Crystal record: Sn6SSe2Te3 (C2)

Sn6SSe2Te3 was modelled from Ge6SSe2Te3 (C2; itself made from GeSe by substitution) by replacing Ge by Pb, then replacing Pb by Sn.

The geometry is from PBE (GPAW, 550 eV cutoff) under symmetry constraints. Single-point runs followed with LAK (VASP). Values from the machine-learned potential PET-OMAD-S follow a separate relaxation.

Computing times, on virtual CPUs of a shared server
Method | k-points | One run
PBE (GPAW) | 4×4×4 | 2.7 min on 8 CPUs
LAK (VASP) | 4×4×4 | not given
HSE06 (VASP) | 2×2×2 | not given
PET-OMAD-S | n/a | under 1 s on 1 CPU
One run is the wall time to compute the 12-atom cell from scratch, at fixed geometry with those k-points, plus any analysis of its bands, orbitals and charges, which differs between methods.

Spin-orbit coupling is left out of the properties listed below, though the crystal holds Te. The formation energy's elemental references include the S8 molecule. A review of the runs doubts the band gap from HSE06 (VASP), as the step to a band edge, which was taken from another method's bands, may not hold here.

data_Sn6SSe2Te3
_symmetry_space_group_name_H-M 'C2'
_symmetry_Int_Tables_number 5
_cell_length_a 7.571
_cell_length_b 13.431
_cell_length_c 7.588
_cell_angle_alpha 90
_cell_angle_beta 109.89
_cell_angle_gamma 90
loop_
_atom_site_label
_atom_site_fract_x
_atom_site_fract_y
_atom_site_fract_z
S1 0 0.7661 0
Sn1 0.2621 0.2521 0.241
Sn2 0.2377 0.9024 0.2321
Sn3 0.2504 0.0687 0.7465
Se1 0 0.9288 0.5
Se2 0 0.4223 0
Te1 0 0.2516 0.5
Te2 0 0.095 0
Te3 0 0.5899 0.5

Sn has 1 S at 2.74 to 3.44, 2 Se at 2.86 to 3.21 and 3 Te at 3.04 to 3.42 Å.

At 0 K, PET-OMAD-S finds a vibration that is very soft or unstable.

Method | Band gap (eV) | Formation energy (eV/atom) | Volume per atom (Å³)
PBE | 0.00 | −0.331 | 30.23
PET-OMAD-S | n/a | −0.352 | 28.29
LAK | 0.11 | n/a | n/a

It has no band gap in PBE.